Ba2Pd4Sn3Bi (P-4m2)

The starting structure is a calculated one from the Alexandria database (agm004527806).

Our DFT code relaxed the cell in r2SCAN, with our DFT code's soft PAW datasets, plane waves to 500 eV, Gaussian smearing of 0.1 eV. A copy was also relaxed with the hybrid HSE06 (our DFT code), PBEsol (our DFT code) and the machine-learned potential PET-OMat-S.

Computing times, on virtual CPUs of a shared AMD EPYC server
Method | k-points | One run
r2SCAN (our DFT code) | 6×6×3 | 1.7 min on 1 CPU
r2SCAN (GPAW) | 6×6×3 | not given
PBEsol (our DFT code) | 6×6×3 | 52 s on 1 CPU
MS1 (VASP) | 6×6×3 | not given
r2SCAN (our DFT code, second run) | 6×6×3 | 57 s on 1 CPU
HSE06 (our DFT code) | 6×6×3 | 2.2 min on 6 CPUs
HISS (our DFT code) | 6×6×3 | 2.2 min on 6 CPUs
PET-OMat-S | n/a | under 1 s on 1 CPU
One run is the wall time to compute the 10-atom cell from scratch, at fixed geometry with those k-points, plus any analysis of its bands, orbitals and charges, which differs between methods.

HSE06 tends to make a metal's bands too wide and its moments too large, so a GGA is often nearer to measurement. The density of states is a broadened average over interpolated bands, and can be 20% or more from the value at the Fermi level itself.

Method | Formation energy (eV/atom) | Volume per atom (Å³) | Density of states at E_F (states/eV per atom)
r2SCAN | −0.734 | 25.08 | 0.56
HSE06 | −0.822 | 25.08 | 0.51
PBEsol | −0.722 | 24.27 | 0.57
PET-OMat-S | −0.694 | 25.72 | n/a

It has no band gap in r2SCAN, and the states at the Fermi level are mainly Sn p and Pd d. It has none in HSE06 or HISS either.

At 0 K, PBEsol finds a vibration that is very soft or unstable.

The crystal is tetragonal (P-4m2). Its primitive cell in extended XYZ format, in Å:
10
Lattice="4.799 0 0 0 4.799 0 0 0 10.8896" pbc="T T T"
Pd 0 0 0
Pd 2.399 2.399 0
Pd 0 2.399 6.918
Pd 2.399 0 3.972
Sn 2.399 2.399 5.445
Sn 0 2.399 9.655
Sn 2.399 0 1.235
Ba 0 2.399 2.667
Ba 2.399 0 8.223
Bi 0 0 5.445